Computed properties of Ti2Pt2AlSb (I-42d)

Ti2Pt2AlSb was modelled from Ti2Pt2GaSb (I-42d) by replacing Ga by Al.

How was it computed?
We optimised the atoms and lattice with plane-wave r2SCAN in our DFT code, keeping the symmetry. We then ran the hybrid HSE06 (VASP) on the result. For comparison we relaxed it with PBEsol (our DFT code).

Computing times, on virtual CPUs of a shared AMD EPYC server
Method | k-points | One run
r2SCAN (our DFT code) | 6×6×6 | 88 s on 1 CPU
PBEsol (our DFT code) | 6×6×6 | 47 s on 1 CPU
r2SCAN+rVV10 (VASP) | 6×6×6 | not given
TASK (GPAW) | 6×6×6 | not given
DD-RSH-CAM (VASP) | 3×3×3 | not given
HSE06 (VASP) | 3×3×3 | not given
PBEsol+DMFT (w2dynamics) | 6×6×6 | not given
One run is the wall time to compute the 12-atom cell from scratch, at fixed geometry with those k-points, plus any analysis of its bands, orbitals and charges, which differs between methods. One run of DD-RSH-CAM (VASP) leaves out the run for its permittivity. DMFT's k-points and times are for primitive cells, which can have fewer atoms, and one run covers its bands and all the iterations of its loop.

Spin-orbit coupling is left out of the properties listed below, though the crystal holds Pt and Sb. For the thermal conductivity, force constants were fitted to randomly displaced supercells, with k-meshes of their own, for the phonons' Boltzmann equation with three-phonon, four-phonon and isotope scattering. The crystal is perfect, ordered and at its 0 K volume, and conduction and scattering by electrons are left out. With r2SCAN or PBEsol, half of about 90 measured crystals came within a fifth and nine in ten within a factor of 2, not counting the softest and most anharmonic, for which no value is given. A learned potential lacks long-range dipole forces, and is typically 10 to 25% from DFT.

Where are the atoms?
Tetragonal, I-42d (No. 122), with a = 6.091 Å, c = 12.175 Å
Ti 8c (0, 0, 0.2446)
Al 4a (0, 0, 0)
Sb 4b (0, 0, 1/2)
Pt 8d (1/4, 0.264, 0.3750)

What is known of its stability?
At 0 K, r2SCAN finds no imaginary vibration at the zone centre.

What does the calculation predict?
Property | Method and value
Band gap (eV) | r2SCAN gives 0.95, HSE06 gives 1.46, PBEsol gives 0.77
Formation energy (eV/atom) | r2SCAN gives −1.008, PBEsol gives −0.884
Volume per atom (Å³) | r2SCAN gives 18.82, PBEsol gives 18.53
Mean lattice thermal conductivity at 300 K (W/(m K)) | r2SCAN gives 15.1

In r2SCAN the gap is direct; the valence edge is mainly Ti d; the conduction edge is mainly Ti d. Dynamical mean-field theory (PBEsol+DMFT in w2dynamics; U = 3.7 eV and J = 0.57 eV on Ti d; a static U of 2 eV on Sb p) describes the paramagnet at 600 K. Such results depend on U and J, and a gap is typically 0.6 eV off. The paramagnet is an insulator, whose states are 58% Ti d just below the gap and 81% just above. It has a gap of about 0.7 eV and no large unscreened d moment.